Computed properties of InAl2PSb2 (Cm)

This crystal was built from InGa2NSb2 (Cm; itself made from GaSb by substitution) by replacing Ga by Al, then replacing N by P.

How was it computed?
Structure relaxed by r2SCAN in the program VASP. Also run on that structure: the hybrid HSE06 (VASP). Relaxed separately: PBEsol (VASP) and the machine-learned potential PET-OMat-S.

Computing times, on virtual CPUs of a shared Intel Xeon server
Method | k-points | One run
r2SCAN (VASP) | 11×6×11 | 4.5 min on 4 CPUs
PBEsol (VASP) | 11×6×11 | 3.6 min on 2 CPUs
OFR2 (VASP) | 11×6×11 | 3.8 min on 4 CPUs
HSE06 (VASP) | 6×3×6 | 17 min on 16 CPUs
PET-OMat-S | n/a | under 1 s on 1 CPU
One run is the wall time to compute the 6-atom cell from scratch, at fixed geometry with those k-points, plus any analysis of its bands, orbitals and charges, which differs between methods.

The cell's proportions changed by 56% as it relaxed. Spin-orbit coupling is left out of the properties listed below, though the crystal holds Sb. The formation energy's elemental references include orthorhombic P.

Where are the atoms?
The crystal is monoclinic (Cm). Its primitive cell in POSCAR format:
InAl2PSb2
1.0
0 4.267 0
-2.5617 0 5.4942
7.1007 -2.1335 0.0248
P Al In Sb
1 2 1 2
Direct
0.8411 0.1056 0.6821
0.9851 0.0036 0.9702
0.3363 0.3035 0.6725
0.6793 0.6968 0.3586
0.4904 0.7486 0.9809
0.1678 0.3917 0.3357

In has 1 P at 2.58 and 3 Sb at 2.78 to 2.83 Å.

What does the calculation predict?
Property | Method and value
Band gap (eV) | r2SCAN gives 0.91, HSE06 gives 1.19, PBEsol gives 0.55
Formation energy (eV/atom) | r2SCAN gives −0.331, PBEsol gives −0.180, PET-OMat-S gives −0.217
Volume per atom (Å³) | r2SCAN gives 27.79, PBEsol gives 27.53, PET-OMat-S gives 28.46
Bulk modulus (GPa) | PET-OMat-S gives 52
Harmonic-mean hole mass (m_e) | r2SCAN gives 0.39, PBEsol gives 0.36

In r2SCAN the gap is nearly direct; the valence edge is mainly Sb p.

What is known of its stability?
At 0 K, PET-OMat-S finds no imaginary vibration in a supercell of 24 atoms.